Relaxed structures: Sn2GeSi

One point defect at a time was put into Sn2GeSi: Ge vacancy (next to 4 Sn); Sn vacancy (next to 1 Ge and 3 Si). The perfect cell has 32 atoms. Its lattice was held, and the atoms relaxed.

Sn2GeSi (P3m1), relaxed in PBEsol (Quantum ESPRESSO):
{"group": "P3m1", "cell": {"a": 4.24, "c": 14.161}, "sites": [["Ge", "1b", "1/3", "2/3", 0.0461], ["Ge", "1b", "1/3", "2/3", 0.5078], ["Si", "1c", "2/3", "1/3", 0.2942], ["Si", "1c", "2/3", "1/3", 0.4611], ["Sn", "1b", "1/3", "2/3", 0.2332], ["Sn", "1b", "1/3", "2/3", 0.6946], ["Sn", "1c", "2/3", "1/3", 0.7823], ["Sn", "1c", "2/3", "1/3", 0.9808]]}

A neutral Ge vacancy (next to 4 Sn) in Sn2GeSi (P3m1), 32-atom cell, relaxed in PBEsol (Quantum ESPRESSO):
{"group": "P3m1", "cell": {"a": 8.48, "c": 14.161}, "sites": [["Ge", "1a", 0, 0, 0.4938], ["Ge", "3d", 0.5004, 0.0007, 0.492], ["Ge", "3d", 0.5074, 0.0147, 0.9616], ["Si", "1b", "1/3", "2/3", 0.5405], ["Si", "1b", "1/3", "2/3", 0.7087], ["Si", "3d", 0.3287, 0.1643, 0.7123], ["Si", "3d", 0.3322, 0.1661, 0.5439], ["Sn", "1a", 0, 0, 0.3066], ["Sn", "1a", 0, 0, 0.7901], ["Sn", "1b", "1/3", "2/3", 0.009], ["Sn", "1b", "1/3", "2/3", 0.211], ["Sn", "3d", 0, 0.5, 0.773], ["Sn", "3d", 0.2689, 0.1345, 0.0028], ["Sn", "3d", 0.3285, 0.1643, 0.2065], ["Sn", "3d", 0.5019, 0.0038, 0.3031]]}

A neutral Sn vacancy (next to 1 Ge and 3 Si) in Sn2GeSi (P3m1), 32-atom cell, relaxed in PBEsol (Quantum ESPRESSO):
{"group": "P3m1", "cell": {"a": 8.48, "c": 14.161}, "sites": [["Ge", "1b", "1/3", "2/3", 0.4996], ["Ge", "1b", "1/3", "2/3", 0.7887], ["Ge", "3d", 0.3188, 0.1594, 0.9668], ["Ge", "3d", 0.332, 0.166, 0.4994], ["Si", "1c", "2/3", "1/3", 0.5473], ["Si", "1c", "2/3", "1/3", 0.7155], ["Si", "3d", 0.168, 0.3359, 0.5511], ["Si", "3d", 0.1762, 0.3525, 0.7201], ["Sn", "1b", "1/3", "2/3", 0.3129], ["Sn", "1c", "2/3", "1/3", 0.0152], ["Sn", "1c", "2/3", "1/3", 0.2174], ["Sn", "3d", 0.1691, 0.3382, 0.2117], ["Sn", "3d", 0.1997, 0.3995, 0.0084], ["Sn", "3d", 0.3283, 0.1642, 0.31], ["Sn", "3d", 0.3322, 0.1661, 0.7778]]}
